Crystal record: CoPt3Al2 (Cm)

CoPt3Al2 was modelled from CoNi3Al2 (Cm; itself made from Al by substitution) by replacing Ni by Pt.

Method
PBEsol: plane-wave DFT (VASP), gave the structure
PET-OMat-S: machine-learned potential, relaxed for itself
r2SCAN: meta-GGA DFT (VASP), at the PBEsol geometry

Computing times, on virtual CPUs of a shared Intel Xeon server
Method | k-points | One run
PBEsol (VASP) | 13×7×13 | not given
r2SCAN (VASP) | 13×7×13 | not given
OFR2 (VASP) | 13×7×13 | not given
PET-OMat-S | n/a | under 1 s on 1 CPU
PBEsol+DMFT (w2dynamics) | 12×6×12 | 9.9 min on 8 CPUs
One run is the wall time to compute the 6-atom cell from scratch, at fixed geometry with those k-points, plus any analysis of its bands, orbitals and charges, which differs between methods. DMFT's k-points and times are for primitive cells, which can have fewer atoms, and one run covers its bands and all the iterations of its loop.

The density of states is a broadened average over interpolated bands, and can be 20% or more from the value at the Fermi level itself. The spins were started parallel, and another order may lie lower.

Structure
The crystal is monoclinic (Cm). Its primitive cell in POSCAR format:
CoPt3Al2
1.0
0 2.7878 0
-1.1571 0 5.3059
5.5887 -1.3939 0.0249
Al Co Pt
2 1 3
Direct
0.0079 0.5298 0.0158
0.3258 0.1626 0.6516
0.3403 0.6318 0.6806
0.9808 0.0048 0.9616
0.6783 0.8344 0.3567
0.6669 0.3365 0.3338

Properties
Property | PBEsol | PET-OMat-S | r2SCAN
Formation energy (eV/atom) | −0.602 | −0.606 | n/a
Spin moment per atom (μB) | 0.17 | n/a | 0.29
Volume per atom (Å³) | 13.79 | 14.32 | n/a
Bulk modulus (GPa) | n/a | 175 | n/a
Density of states within 0.4 eV of E_F (states/eV per atom) | 0.63 | n/a | 0.49

It has no band gap in PBEsol, and the states at the Fermi level are mainly Co d and Pt d. Dynamical mean-field theory (PBEsol+DMFT in w2dynamics; U = 7.3 eV and J = 0.88 eV on Co d) describes the paramagnet at 600 K. Such results depend on U and J. The paramagnet is a Fermi liquid. It has a mass enhancement of 1.6 and no large unscreened d moment.

Stability
At 0 K, PET-OMat-S finds no imaginary vibration in a supercell of 12 atoms.